Relaxed structures: YRh2Zn2

Films of YRh2Zn2 with (100) faces were cut to different thicknesses. Each has the bulk's composition, and bare surfaces. Indices refer to the conventional cell of the ordered crystal (P4/mbm). The in-plane lattice was held at the bulk's, and all atoms relaxed.

YRh2Zn2 (P4/mbm), relaxed in r2SCAN+D3(BJ):
{"group": "P4/mbm", "cell": {"a": 7.182, "c": 3.045}, "sites": [["Rh", "4h", 0.1758, 0.6758, 0.5], ["Y", "2a", 0, 0, 0], ["Zn", "4g", 0.1196, 0.3804, 0]]}

The (100) surface of YRh2Zn2 (P4/mbm), 7.2 Å film, relaxed in r2SCAN:
10
Lattice="7.2203 0 0 0 3.0649 0 0 0 19.1175" pbc="T T F"
Zn 2.963 0 6.7
Rh 4.973 1.532 6.984
Y 7.12 0 7.486
Rh 2.17 1.532 8.599
Zn 4.435 0 8.917
Zn 0.825 0 10.2
Rh 5.78 1.532 10.518
Y 3.51 0 11.631
Rh 1.363 1.532 12.134
Zn 6.573 0 12.418

The (100) surface of YRh2Zn2 (P4/mbm), 7.2 Å film, relaxed in PBEsol:
10
Lattice="7.1868 0 0 0 3.0317 0 0 0 19.1175" pbc="T T F"
Zn 2.929 0 6.715
Rh 4.96 1.516 6.955
Y 7.08 0 7.548
Rh 2.182 1.516 8.642
Zn 4.41 0 8.896
Zn 0.816 0 10.222
Rh 5.776 1.516 10.475
Y 3.486 0 11.569
Rh 1.366 1.516 12.162
Zn 6.523 0 12.403

The (100) surface of YRh2Zn2 (P4/mbm), 14.4 Å film, relaxed in r2SCAN:
20
Lattice="7.2203 0 0 0 3.0649 0 0 0 26.3044" pbc="T T F"
Zn 2.876 0 6.668
Rh 4.948 1.532 6.827
Y 7.079 0 7.647
Zn 4.341 0 8.741
Rh 2.171 1.532 8.658
Rh 5.952 1.532 10.032
Zn 0.93 0 10.365
Y 3.63 0 11.463
Zn 6.415 0 12.114
Rh 1.368 1.532 12.561
Rh 4.978 1.532 13.743
Zn 2.805 0 14.191
Y 0.019 0 14.841
Zn 4.541 0 15.939
Rh 2.342 1.532 16.273
Zn 0.731 0 17.564
Rh 5.782 1.532 17.646
Y 3.469 0 18.657
Rh 1.338 1.532 19.478
Zn 6.487 0 19.637

The (100) surface of YRh2Zn2 (P4/mbm), 14.4 Å film, relaxed in PBEsol:
20
Lattice="7.1868 0 0 0 3.0317 0 0 0 26.3044" pbc="T T F"
Zn 2.861 0 6.696
Rh 4.939 1.516 6.85
Y 7.051 0 7.689
Rh 2.168 1.516 8.697
Zn 4.322 0 8.765
Rh 5.934 1.516 10.047
Zn 0.924 0 10.391
Y 3.607 0 11.465
Zn 6.374 0 12.13
Rh 1.348 1.516 12.569
Rh 4.941 1.516 13.735
Zn 2.781 0 14.174
Y 0.013 0 14.839
Zn 4.517 0 15.913
Rh 2.34 1.516 16.257
Zn 0.729 0 17.539
Rh 5.761 1.516 17.607
Y 3.458 0 18.615
Rh 1.345 1.516 19.454
Zn 6.455 0 19.609

The (100) surface of YRh2Zn2 (P4/mbm), 18.0 Å film, relaxed in r2SCAN:
25
Lattice="7.2203 0 0 0 3.0649 0 0 0 29.8978" pbc="T T F"
Zn 2.912 0 6.673
Rh 4.989 1.532 6.815
Y 7.113 0 7.639
Zn 4.383 0 8.728
Rh 2.203 1.532 8.661
Rh 5.981 1.532 10.041
Zn 0.938 0 10.356
Y 3.644 0 11.433
Zn 6.433 0 12.142
Rh 1.344 1.532 12.532
Rh 4.941 1.532 13.667
Zn 2.74 0 14.113
Y 0 0 14.949
Zn 4.48 0 15.784
Rh 2.279 1.532 16.231
Rh 5.876 1.532 17.365
Zn 0.787 0 17.756
Y 3.576 0 18.465
Zn 6.282 0 19.542
Rh 1.24 1.532 19.856
Zn 2.837 0 21.169
Rh 5.017 1.532 21.236
Y 0.108 0 22.258
Rh 2.231 1.532 23.083
Zn 4.308 0 23.225

The (100) surface of YRh2Zn2 (P4/mbm), 18.0 Å film, relaxed in PBEsol:
25
Lattice="7.1868 0 0 0 3.0317 0 0 0 29.8978" pbc="T T F"
Zn 2.883 0 6.7
Rh 4.964 1.516 6.844
Y 7.07 0 7.688
Rh 2.184 1.516 8.699
Zn 4.347 0 8.759
Rh 5.949 1.516 10.061
Zn 0.926 0 10.387
Y 3.617 0 11.446
Zn 6.39 0 12.163
Rh 1.327 1.516 12.549
Rh 4.903 1.516 13.67
Zn 2.725 0 14.114
Y 0 0 14.949
Zn 4.462 0 15.783
Rh 2.284 1.516 16.228
Rh 5.86 1.516 17.349
Zn 0.797 0 17.735
Y 3.569 0 18.452
Zn 6.261 0 19.511
Rh 1.238 1.516 19.836
Zn 2.839 0 21.139
Rh 5.003 1.516 21.199
Y 0.117 0 22.21
Rh 2.222 1.516 23.054
Zn 4.304 0 23.197

The (100) surface of YRh2Zn2 (P4/mbm), 18.0 Å film, relaxed in r2SCAN+D3(BJ):
25
Lattice="7.1815 0 0 0 3.0447 0 0 0 29.8978" pbc="T T F"
Zn 2.885 0 6.704
Rh 4.965 1.522 6.828
Y 7.079 0 7.67
Zn 4.362 0 8.749
Rh 2.194 1.522 8.709
Rh 5.945 1.522 10.07
Zn 0.925 0 10.386
Y 3.618 0 11.44
Zn 6.389 0 12.163
Rh 1.327 1.522 12.552
Rh 4.905 1.522 13.674
Zn 2.726 0 14.113
Y 0 0 14.949
Zn 4.455 0 15.784
Rh 2.277 1.522 16.223
Rh 5.855 1.522 17.346
Zn 0.793 0 17.734
Y 3.564 0 18.458
Zn 6.257 0 19.512
Rh 1.237 1.522 19.827
Zn 2.82 0 21.149
Rh 4.988 1.522 21.189
Y 0.103 0 22.228
Rh 2.216 1.522 23.07
Zn 4.297 0 23.194
